Crystal record: Au2AlGaSe4 (I222)

This crystal was derived from AuAlS2 (Ibam) by replacing 50% of the Al by Ga in an ordered pattern, then replacing S by Se.

How was it computed?
Structure relaxed by r2SCAN+D3(BJ) in the program VASP. Also run on that structure: G0W0@HSE06 (VASP).

Computing times, on virtual CPUs of a shared Intel Xeon server
Method | k-points | One run
r2SCAN+D3(BJ) (VASP) | 6×6×6 | not given
r2SCAN+D3(BJ) (GPAW) | 6×6×6 | 2.2 min on 8 CPUs
r2SCAN+D3(BJ) (VASP, second run) | 6×6×6 | not given
r2SCAN0 (VASP) | 3×3×3 | not given
HSE06+D3(BJ) (VASP) | 3×3×3 | not given
G0W0@HSE06 (VASP) | 2×2×2 | not given
evGW@r2SCAN (VASP) | 2×2×2 | not given
One run is the wall time to compute the 8-atom cell from scratch, at fixed geometry with those k-points, plus any analysis of its bands, orbitals and charges, which differs between methods. Semilocal runs correct the energies, forces and stresses of HSE06+D3(BJ) (VASP) for a coarse k-mesh, and a single run's time leaves them out.

The G0W0@HSE06 gap is rough, as its basis and k-mesh aren't fully converged.

Where are the atoms?
The crystal is orthorhombic (I222). Its primitive cell in POSCAR format:
Au2AlGaSe4
1.0
-3.3262 4.6441 3.1063
3.3262 -4.6441 3.1063
3.3262 4.6441 -3.1063
Ga Al Se Au
1 1 4 2
Direct
0.75 0.25 0.5
0.25 0.75 0.5
0.8568 0.6947 0.548
0.1467 0.3088 0.452
0.6432 0.1912 0.8379
0.3533 0.8053 0.1621
0.4972 0.4972 0
0.0028 0.0028 0

What does the calculation predict?
Band gap (eV): r2SCAN+D3(BJ) gives 1.09, G0W0@HSE06 gives 1.72
Formation energy (eV/atom): r2SCAN+D3(BJ) gives −0.560
Volume per atom (Å³): r2SCAN+D3(BJ) gives 23.99
Harmonic-mean electron mass (m_e): r2SCAN+D3(BJ) gives 0.291

In r2SCAN+D3(BJ) the gap is direct; the valence edge is mainly Au d and Au s. evGW@r2SCAN tends to overestimate gaps. The self-consistent evGW@r2SCAN in the program VASP gives a band gap of 1.76 eV. BEEF-vdW in the program VASP disagrees on the volume per atom, giving 28.32 Å³. r2SCAN0 typically makes a semiconductor's gap 0.7 eV too wide. The hybrid r2SCAN0 in the program VASP disagrees on the band gap, giving 2.52 eV.

What is known of its stability?
At 0 K, the machine-learned potential PET-MAD-S 1.6+D3(BJ) finds no imaginary vibration in a supercell of 64 atoms.